Crystal record: Ba4TiSn3O12 (Im-3m)

This crystal was derived from BaTiO3 (Amm2) by relaxing it anew from a structure of space group R3m, then replacing 75% of the Ti by Sn in an ordered pattern.

VASP relaxed the cell in PBE, with PBE PAW potentials (O, Ti_sv, Sn_d, Ba_sv), a 520 eV cutoff, Gaussian smearing of 0.02 eV. That geometry also served for the hybrid PBE0 (VASP). A copy was also relaxed with the machine-learned potential MACE-MPA-0.

Computing times, on virtual CPUs of a shared server
Method | k-points | One run
PBE (VASP) | 4×4×4 | 3.8 min on 2 CPUs
PBE0 (VASP) | 2×2×2 | 4.4 min on 12 CPUs
MACE-MPA-0 | n/a | under 1 s on 1 CPU
One run is the wall time to compute the 20-atom cell from scratch, at fixed geometry with those k-points, plus any analysis of its bands, orbitals and charges, which differs between methods.

A static permittivity above about 25 can be sensitive to the pseudopotentials for Ba and Ti. Programs then differ by 10 to 40%, and two that agree can share an error.

Property | Method and value
Band gap (eV) | PBE gives 1.92, PBE0 gives 4.25
Formation energy (eV/atom) | PBE gives −2.401, MACE-MPA-0 gives −2.547
Volume per atom (Å³) | PBE gives 14.29, MACE-MPA-0 gives 14.23
Mean static permittivity | PBE gives 45.5
Bulk modulus (GPa) | PBE gives 140, MACE-MPA-0 gives 139
Harmonic-mean electron mass (m_e) | PBE gives 0.296
Long-wavelength refractive index | PBE gives 2.26

In PBE the gap is indirect; the valence edge is mainly O p.

At 0 K, PBE finds no imaginary vibration at the zone centre.

data_Ba4TiSn3O12
_symmetry_space_group_name_H-M 'Im-3m'
_symmetry_Int_Tables_number 229
_cell_length_a 8.3
_cell_length_b 8.3
_cell_length_c 8.3
_cell_angle_alpha 90
_cell_angle_beta 90
_cell_angle_gamma 90
loop_
_atom_site_label
_atom_site_fract_x
_atom_site_fract_y
_atom_site_fract_z
O1 0 0 0.2432
O2 0 0.25 0.5
Sn1 0 0 0.5
Ti1 0 0 0
Ba1 0.25 0.25 0.25

Ti has 6 O at 2.02 Å; Sn has 6 O at 2.07 to 2.13 Å.